Ga7N3P3As (Imm2)

The starting structure is that of GaP (F-43m), with 3/7 of the P replaced by N and 1/7 of the P replaced by As in one ordered arrangement.

Method
VASP relaxed the cell in r2SCAN, with PBE PAW potentials (N, P, Ga_d, As), a 520 eV cutoff, Gaussian smearing of 0.1 eV. That geometry also served for the hybrid HSE06 (VASP). A copy was also relaxed with PBEsol (VASP) and the machine-learned potential PET-OMAD-S.

Computing times, on virtual CPUs of a shared AMD EPYC server
Method | k-points | One run
r2SCAN (VASP) | 8×8×8 | 7.5 min on 16 CPUs
PBEsol (VASP) | 8×8×8 | 4 min on 12 CPUs
HSE06 (VASP) | 5×5×5 | 6.2 h on 16 CPUs
PET-OMAD-S | n/a | under 1 s on 1 CPU
One run is the wall time to compute the 14-atom cell from scratch, at fixed geometry with those k-points, plus any analysis of its bands, orbitals and charges, which differs between methods.

The formation energy's elemental references include orthorhombic P.

Structure
Orthorhombic, Imm2 (No. 44), with a = 3.618 Å, b = 3.618 Å, c = 34.913 Å
N 2b (1/2, 0, 0.3312), 2b (1/2, 0, 0.4701), 2b (1/2, 0, 0.0229)
P 2b (0, 1/2, 0.0924), 2b (1/2, 0, 0.1742), 2b (0, 1/2, 0.4006)
Ga 2a (0, 0, 0.9965), 2a (0, 0, 0.5515), 2a (0, 0, 0.1332), 2a (0, 0, 0.7151), 2a (0, 0, 0.3025), 2a (0, 0, 0.8600), 2a (0, 0, 0.4413)
As 2b (0, 1/2, 0.2587)

Properties
Band gap (eV): r2SCAN gives 0.19, HSE06 gives 0.64, PBEsol gives 0.00
Formation energy (eV/atom): r2SCAN gives −0.348, PBEsol gives −0.271, PET-OMAD-S gives −0.281
Volume per atom (Å³): r2SCAN gives 16.32, PBEsol gives 16.22, PET-OMAD-S gives 16.20
Bulk modulus (GPa): PET-OMAD-S gives 107

The r2SCAN gap is so narrow that the bands may be crossed or inverted.

Stability
At 0 K, PET-OMAD-S finds no imaginary vibration in a supercell of 56 atoms.